Relaxed structures: MnCoNi2

A uniaxial stress strained MnCoNi2 along [100]. Positive strain is tensile. Indices refer to the conventional cell of the ordered crystal (Pmmm). On the tetragonal axes of the simpler crystal in which Mn and Co aren't told apart, [100] is of the type <100>. The atoms and the rest of the lattice relaxed, so that the only stress is the imposed one.

MnCoNi2 (Pmmm), -2% uniaxial strain along [100], spin-polarized, relaxed in PBEsol (VASP):
{"group": "Pmmm", "cell": {"a": 2.413, "b": 3.542, "c": 4.932}, "sites": [["Co", "1a", 0, 0, 0], ["Mn", "1c", 0, 0, 0.5], ["Ni", "2t", 0.5, 0.5, 0.2448]]}

MnCoNi2 (Pmmm), -3% uniaxial strain along [100], spin-polarized, relaxed in PBEsol (VASP):
{"group": "Pmmm", "cell": {"a": 2.388, "b": 3.562, "c": 4.927}, "sites": [["Co", "1a", 0, 0, 0], ["Mn", "1c", 0, 0, 0.5], ["Ni", "2t", 0.5, 0.5, 0.245]]}

MnCoNi2 (Pmmm), -3% uniaxial strain along [100], other dimensions held, spin-polarized, relaxed in PBEsol (VASP):
{"group": "Pmmm", "cell": {"a": 2.388, "b": 3.503, "c": 4.94}, "sites": [["Co", "1a", 0, 0, 0], ["Mn", "1c", 0, 0, 0.5], ["Ni", "2t", 0.5, 0.5, 0.245]]}
